Triclinic Rb3Mn2VO6 from first principles

The starting structure is that of RbMnO2 (P-1), with the Mn on one of its sites replaced by V.

VASP relaxed the atoms and the lattice in PBE+U, with PBE PAW potentials (O, V_pv, Mn_pv, Rb_sv), a 520 eV cutoff, Gaussian smearing of 0.05 eV, U = 3.25 eV on V d, U = 3.9 eV on Mn d and 4×3×3 k-points along the computed cell's own vectors. r2SCAN was run once at that geometry, with no U, from the same starting spins. The spins are collinear and spin–orbit coupling is left out, so no moment has an orbital part. An atom's moment is the part within a sphere round it, so the atoms' moments needn't add up to the cell's. In a test, such moments on V to Ni lay typically 0.2 to 0.4 μB from measured ordered moments. In a test, a search of spin orders like the one below ended with antiparallel spins for three in four known antiferromagnets, and with parallel ones for seven in eight ferromagnets.

Computing times, on virtual CPUs of a shared server
Method | k-points | Work | Runs | Total CPU time
PBE+U (VASP) | 4×3×3 | 1 cell of 24 atoms, relaxed | 11 | 12 h
r2SCAN (VASP) | 4×3×3 | 1 cell of 24 atoms, fixed geometry | 1 | 1.9 h
A total includes any relaxation, mostly from another method's geometry, and further runs for band edges, spin states, other properties or references, whose cells and meshes can differ.

The PBE+U formation energy is against the pure elements, each relaxed by the same method but with no U on V or Mn. It includes the fitted corrections of Wang et al. (2021) that the Materials Project uses: −0.687 eV for each O, −1.700 eV for each V and −1.668 eV for each Mn. In a test on known compounds, such values lay typically 0.05 eV per atom from measured enthalpies, and over 0.18 in one case of ten. It doesn't show whether the crystal is stable against other compounds.

The crystal is triclinic (P-1). Its 24-atom cell in fractional coordinates:
a, b, c = 6.557, 8.046, 8.661 Å; α, β, γ = 77.39°, 91.3°, 79.69°
O 0.26 0.7948 0.3584
O 0.74 0.2052 0.6416
O 0.8111 0.2428 0.2914
O 0.1889 0.7572 0.7086
O 0.2355 0.7784 0.0381
O 0.7645 0.2216 0.9619
O 0.6302 0.5908 0.3969
O 0.3698 0.4092 0.6031
O 0.3856 0.3839 0.9415
O 0.6144 0.6161 0.0585
O 0.5974 0.6762 0.7165
O 0.4026 0.3238 0.2835
V 0.6101 0.3434 0.4391
V 0.3899 0.6566 0.5609
Mn 0.4339 0.6924 0.2124
Mn 0.5661 0.3076 0.7876
Mn 0.6005 0.3164 0.1178
Mn 0.3995 0.6836 0.8822
Rb 0.1556 0.1145 0.1213
Rb 0.8444 0.8855 0.8787
Rb 0.8201 0.8766 0.4589
Rb 0.1799 0.1234 0.5411
Rb 0.9962 0.4633 0.768
Rb 0.0038 0.5367 0.232

Spin moments in μB, in the same order of atoms:
PBE+U: 0.04 −0.04 0.02 −0.02 0.01 −0.01 0.00 0.00 0.05 −0.05 0.02 −0.02 1.84 −1.84 −3.83 3.83 −3.81 3.81 0.00 0.00 0.00 0.00 0.00 0.00
r2SCAN: 0.03 −0.03 0.00 0.00 0.00 0.00 −0.03 0.03 0.08 −0.08 0.06 −0.06 1.73 −1.73 −3.67 3.67 −3.63 3.63 0.00 0.00 0.00 0.00 0.00 0.00

Net spin moment of the 24-atom cell: PBE+U gives 0.00 μB, r2SCAN gives 0.00 μB
Formation energy: PBE+U gives −1.999 eV/atom
Volume: PBE+U gives 18.24 Å³ per atom

In PBE+U the state given has antiparallel spins that cancel, and a gap at the computed k-points. Its spins started with sizes of 3 μB on V and 5 μB on Mn. The crystal was first relaxed from a start with parallel spins, and two other patterns of signs were then tried at that geometry. The lower lay 16 meV per atom of Mn or V below the first state, so it was relaxed in its turn and is the one given. The first had parallel spins, with a net moment of 20.00 μB for this cell. An order that wasn't tried may lie lower. The relaxation kept the symmetry of the atoms and their starting spins. Any distortions of under 0.02 Å were then averaged out.